Relaxed structures: LaZnRhGe2

One point defect at a time was put into LaZnRhGe2: Ge vacancy; Rh vacancy; C interstitial. The perfect cell has 25 atoms. Its lattice was held, and the atoms relaxed.

LaZnRhGe2 (I-4m2), relaxed in PBEsol:
{"group": "I-4m2", "cell": {"a": 4.159, "c": 10.66}, "sites": [["Ge", "4e", 0, 0, 0.3799], ["La", "2a", 0, 0, 0], ["Rh", "2c", 0, 0.5, 0.25], ["Zn", "2d", 0, 0.5, 0.75]]}

A neutral Ge vacancy in LaZnRhGe2 (I-4m2), 25-atom cell, relaxed in r2SCAN:
24
Lattice="6.3102 2.1034 5.3535 2.1034 -6.3102 -5.3535 -2.1034 6.3102 -5.3535" pbc="T T T"
La 0.017 -0.018 -10.664
Rh 1.95 0.075 -8.167
Zn 0.036 2.184 -8.057
La 2.032 -2.241 -5.482
La 2.128 2.021 -5.469
Ge 4.217 -0.145 -4.448
Ge 0.042 -0.098 -4.204
Ge 4.313 -4.073 -3.98
Ge 0.232 4.107 -3.783
Ge 3.909 4.001 -3.652
Zn 6.223 -0.133 -2.816
Rh 4.039 -1.887 -2.691
Zn 2.1 -0.018 -2.717
Rh 4.119 1.685 -2.741
Rh -0.019 1.874 -2.706
Zn 2.137 5.763 -1.787
Ge 2.093 2.466 -1.624
Ge 6.225 -2.276 -1.453
Ge 6.233 2.025 -1.438
Ge 2.088 -2.13 -1.127
La 4.256 4.091 -0.043
La 4.234 -0.125 0.092
Rh 6.566 -0.064 2.546
Zn 4.381 1.812 2.673

A neutral Ge vacancy in LaZnRhGe2 (I-4m2), 25-atom cell, relaxed in PBEsol:
24
Lattice="6.2391 2.0797 5.3302 2.0797 -6.2391 -5.3302 -2.0797 6.2391 -5.3302" pbc="T T T"
La 0.015 0.001 -10.619
Rh 1.942 0.099 -8.139
Zn 0.045 2.162 -8.021
La 1.988 -2.207 -5.443
La 2.093 1.969 -5.447
Ge 4.183 -0.147 -4.466
Ge 4.271 -4 -4.006
Ge 0.325 4.075 -3.729
Ge 3.807 3.946 -3.636
Zn 6.192 -0.15 -2.82
Rh 3.981 -1.85 -2.683
Zn 2.053 -0.008 -2.696
Rh 4.081 1.639 -2.738
Rh -0.064 1.875 -2.685
Zn 2.12 5.606 -1.811
Ge 2.065 2.466 -1.61
Ge 6.122 -2.254 -1.404
Ge 6.167 1.997 -1.435
Ge 2.069 -2.097 -1.09
La 4.233 4.053 -0.048
La 4.179 -0.092 0.066
Ge 6.264 1.989 1.149
Rh 6.519 -0.071 2.529
Zn 4.312 1.76 2.694

A neutral Rh vacancy in LaZnRhGe2 (I-4m2), 25-atom cell, relaxed in r2SCAN:
{"group": "I-4", "cell": {"a": 9.407, "c": 10.707}, "sites": [["Ge", "4e", 0, 0, 0.3771], ["Ge", "8g", 0.0993, 0.6973, 0.1135], ["Ge", "8g", 0.1002, 0.7099, 0.8742], ["La", "2a", 0, 0, 0], ["La", "8g", 0.0984, 0.6987, 0.5093], ["Rh", "8g", 0.0908, 0.2108, 0.2521], ["Zn", "2c", 0, 0.5, 0.25], ["Zn", "8g", 0.1103, 0.1964, 0.7476]]}

A neutral Rh vacancy in LaZnRhGe2 (I-4m2), 25-atom cell, relaxed in PBEsol:
{"group": "I-4", "cell": {"a": 9.301, "c": 10.66}, "sites": [["Ge", "4e", 0, 0, 0.3778], ["Ge", "8g", 0.0978, 0.7067, 0.8727], ["Ge", "8g", 0.0982, 0.6971, 0.1115], ["La", "2a", 0, 0, 0], ["La", "8g", 0.099, 0.6999, 0.5082], ["Rh", "8g", 0.0926, 0.2106, 0.252], ["Zn", "2c", 0, 0.5, 0.25], ["Zn", "8g", 0.1114, 0.195, 0.748]]}

A neutral C interstitial in LaZnRhGe2 (I-4m2), 25-atom cell, relaxed in r2SCAN:
26
Lattice="6.3102 2.1034 5.3535 2.1034 -6.3102 -5.3535 -2.1034 6.3102 -5.3535" pbc="T T T"
Rh 2.103 -0.081 -8.294
Zn 0.088 1.862 -8.005
Ge 0.053 -0.065 -6.333
C 2.103 -0.081 -6.349
Ge 4.154 -0.097 -6.333
La 2.068 -2.24 -5.199
La 2.139 2.078 -5.199
Ge -0.021 4.16 -4.257
Ge 4.207 4.126 -3.937
Ge 4.287 -0.23 -3.748
Zn 2.016 4.286 -2.652
Rh 4.166 -2.497 -2.63
Zn 2.103 -0.081 -2.607
Zn 6.49 0.042 -2.619
Rh 4.513 1.982 -2.628
Rh 0.041 2.335 -2.63
Ge 1.98 -2.24 -1.424
Ge 6.31 -2.184 -1.356
Ge 2.227 2.079 -1.424
La 4.264 -0.112 -0.084
La 4.207 4.126 0.034
Ge 2.124 1.988 1.096
Ge 6.23 2.172 1.605
Rh 6.004 -0.041 2.726
Zn 4.027 1.899 2.735
La 6.253 2.054 5.27

A neutral C interstitial in LaZnRhGe2 (I-4m2), 25-atom cell, relaxed in PBEsol:
26
Lattice="6.2391 2.0797 5.3302 2.0797 -6.2391 -5.3302 -2.0797 6.2391 -5.3302" pbc="T T T"
Rh 2.08 -0.08 -8.243
Zn 0.102 1.824 -7.976
Ge 0.035 -0.063 -6.28
C 2.08 -0.08 -6.306
Ge 4.124 -0.097 -6.28
La 2.048 -2.221 -5.175
La 2.112 2.061 -5.175
Ge -0.028 4.116 -4.26
Ge 4.159 4.079 -3.931
Ge 4.253 -0.239 -3.73
Rh 4.12 -2.474 -2.618
Zn 2.08 -0.08 -2.606
Zn 6.431 0.053 -2.59
Rh 4.465 1.963 -2.627
Rh 0.04 2.314 -2.618
Zn 1.978 4.255 -2.645
Ge 1.946 -2.224 -1.433
Ge 2.214 2.064 -1.433
Ge 6.239 -2.16 -1.34
La 4.211 -0.111 -0.085
La 4.159 4.079 0.031
Ge 2.108 1.963 1.07
Ge 6.146 2.159 1.6
Rh 5.934 -0.043 2.703
Zn 3.968 1.867 2.74
La 6.188 2.031 5.245
